Relaxed structures: Fe2Co3Pt5

The amount of Ir in Fe2Co3Pt5 was varied, by putting it in place of one Pt atom (site 1 of 3) in cells of 40, 20 and 10 atoms. In each cell the atoms and the lattice relaxed.

Fe2Co3Pt5 (P4/mmm), spin-polarized, relaxed in MS-B86bl (VASP):
{"group": "P4/mmm", "cell": {"a": 2.672, "c": 18.747}, "sites": [["Co", "1b", 0, 0, 0.5], ["Co", "2g", 0, 0, 0.0993], ["Fe", "2g", 0, 0, 0.2995], ["Pt", "1c", 0.5, 0.5, 0], ["Pt", "2h", 0.5, 0.5, 0.1983], ["Pt", "2h", 0.5, 0.5, 0.4008]]}

Fe2Co3Pt5 (P4/mmm), spin-polarized, relaxed in HSE06 (our DFT code):
{"group": "P4/mmm", "cell": {"a": 2.783, "c": 18.333}, "sites": [["Co", "1b", 0, 0, 0.5], ["Co", "2g", 0, 0, 0.0997], ["Fe", "2g", 0, 0, 0.2999], ["Pt", "1c", 0.5, 0.5, 0], ["Pt", "2h", 0.5, 0.5, 0.1996], ["Pt", "2h", 0.5, 0.5, 0.4002]]}

Fe2Co3Pt5 (P4/mmm), spin-polarized, relaxed in LDA (SIESTA):
{"group": "P4/mmm", "cell": {"a": 2.65, "c": 18.23}, "sites": [["Co", "1b", 0, 0, 0.5], ["Co", "2g", 0, 0, 0.0988], ["Fe", "2g", 0, 0, 0.2993], ["Pt", "1c", 0.5, 0.5, 0], ["Pt", "2h", 0.5, 0.5, 0.198], ["Pt", "2h", 0.5, 0.5, 0.4008]]}

Ir substituting for Pt (site 1 of 3) in Fe2Co3Pt5 (P4/mmm), 5% Ir, spin-polarized, relaxed in PBEsol (our DFT code):
{"group": "I4/mmm", "cell": {"a": 5.341, "c": 36.819}, "sites": [["Co", "8f", 0.25, 0.25, 0.25], ["Co", "16m", 0.245, 0.245, 0.0491], ["Fe", "16m", 0.2494, 0.2494, 0.3505], ["Ir", "2a", 0, 0, 0], ["Pt", "2b", 0, 0, 0.5], ["Pt", "4c", 0, 0.5, 0], ["Pt", "4e", 0, 0, 0.0994], ["Pt", "4e", 0, 0, 0.2003], ["Pt", "4e", 0, 0, 0.2997], ["Pt", "4e", 0, 0, 0.4016], ["Pt", "8g", 0, 0.5, 0.0988], ["Pt", "8g", 0, 0.5, 0.2003]]}

Ir substituting for Pt (site 1 of 3) in Fe2Co3Pt5 (P4/mmm), 10% Ir, spin-polarized, relaxed in PBEsol (our DFT code):
{"group": "I4/mmm", "cell": {"a": 3.775, "c": 36.778}, "sites": [["Co", "4d", 0, 0.5, 0.25], ["Co", "8g", 0, 0.5, 0.0485], ["Fe", "8g", 0, 0.5, 0.1492], ["Ir", "2a", 0, 0, 0], ["Pt", "2b", 0, 0, 0.5], ["Pt", "4e", 0, 0, 0.0987], ["Pt", "4e", 0, 0, 0.2001], ["Pt", "4e", 0, 0, 0.3], ["Pt", "4e", 0, 0, 0.4015]]}

Ir substituting for Pt (site 1 of 3) in Fe2Co3Pt5 (P4/mmm), 20% Ir, spin-polarized, relaxed in PBEsol (our DFT code):
10
Lattice="2.66 0 0 0 2.66 0 0 0 18.2398" pbc="T T T"
Ir 1.33 1.33 0
Co 0 0 1.706
Pt 1.33 1.33 3.55
Fe 0 0 5.405
Pt 1.33 1.33 7.281
Co 0 0 9.12
Pt 1.33 1.33 10.959
Fe 0 0 12.835
Pt 1.33 1.33 14.689
Co 0 0 16.533

Ir substituting for Pt (site 1 of 3) in Fe2Co3Pt5 (P4/mmm), 20% Ir, spin-polarized, relaxed in MS-B86bl (VASP) (doubtful):
10
Lattice="2.6837 0 0 0 2.6837 0 0 0 18.5152" pbc="T T T"
Ir 1.342 1.342 0
Co 0 0 1.784
Pt 1.342 1.342 3.646
Fe 0 0 5.524
Pt 1.342 1.342 7.409
Co 0 0 9.258
Pt 1.342 1.342 11.106
Fe 0 0 12.991
Pt 1.342 1.342 14.87
Co 0 0 16.731

Ir substituting for Pt (site 1 of 3) in Fe2Co3Pt5 (P4/mmm), 20% Ir, spin-polarized, relaxed in LDA (SIESTA):
10
Lattice="2.6414 0 0 0 2.6414 0 0 0 18.0254" pbc="T T T"
Ir 1.321 1.321 0
Co 0 0 1.684
Pt 1.321 1.321 3.512
Fe 0 0 5.344
Pt 1.321 1.321 7.198
Co 0 0 9.013
Pt 1.321 1.321 10.828
Fe 0 0 12.682
Pt 1.321 1.321 14.513
Co 0 0 16.341
